Crystal record: WIr2Al8 (Immm)

The starting structure is a calculated one from the Alexandria database (agm005949127).

Our DFT code relaxed the cell in r2SCAN, with our DFT code's soft PAW datasets, plane waves to 500 eV, Gaussian smearing of 0.1 eV. A copy was also relaxed with PBEsol (our DFT code) and the machine-learned potential MACE-MPA-0.

Computing times, on virtual CPUs of a shared AMD EPYC server
Method | k-points | One run
r2SCAN (our DFT code) | 8×8×8 | 76 s on 1 CPU
r2SCAN (VASP) | 8×8×8 | not given
PBEsol (our DFT code) | 8×8×8 | 54 s on 1 CPU
r2SCAN+SOC (our DFT code) | 8×8×8 | 2.1 min on 2 CPUs
TM (VASP) | 8×8×8 | not given
HSE06 (our DFT code) | 8×8×8 | 56 s on 8 CPUs
HSEsol+SOC (our DFT code) | 8×8×8 | 5.7 min on 16 CPUs
MACE-MPA-0 | n/a | under 1 s on 1 CPU
One run is the wall time to compute the 11-atom cell from scratch, at fixed geometry with those k-points, plus any analysis of its bands, orbitals and charges, which differs between methods.

The density of states is a broadened average over interpolated bands, and can be 20% or more from the value at the Fermi level itself.

The crystal is orthorhombic (Immm). Its primitive cell in fractional coordinates:
a, b, c = 4.063, 6.94, 6.94 Å; α, β, γ = 74.94°, 72.98°, 107.02°
Al 0.1889 0.6889 0.3111
Al 0.8111 0.3111 0.6889
Al 0.5 0.1478 0.1478
Al 0.5 0.8522 0.8522
Al 0.2812 0.4409 0.8785
Al 0.7188 0.5591 0.1215
Al 0.7188 0.8785 0.4409
Al 0.2812 0.1215 0.5591
W 0 0 0
Ir 0 0.2993 0.2993
Ir 0 0.7007 0.7007

Property | r2SCAN | PBEsol | MACE-MPA-0
Formation energy (eV/atom) | −0.573 | −0.504 | −0.517
Volume per atom (Å³) | 15.06 | 15.02 | 15.01
Bulk modulus (GPa) | n/a | 159 | 173
Density of states within 0.4 eV of E_F (states/eV per atom) | 0.24 | 0.26 | n/a
Shear modulus (GPa) | n/a | 96 | 88
Debye temperature from elasticity (K) | n/a | 467 | 450
Highest phonon at Γ (cm⁻¹) | n/a | 391 | 378

It has no band gap in r2SCAN. It has none in HSE06 or HSEsol+SOC either.

At 0 K, PBEsol finds no imaginary vibration at the zone centre, though MACE-MPA-0 finds it unstable, with imaginary vibration in a supercell of 22 atoms (down to 50i cm⁻¹).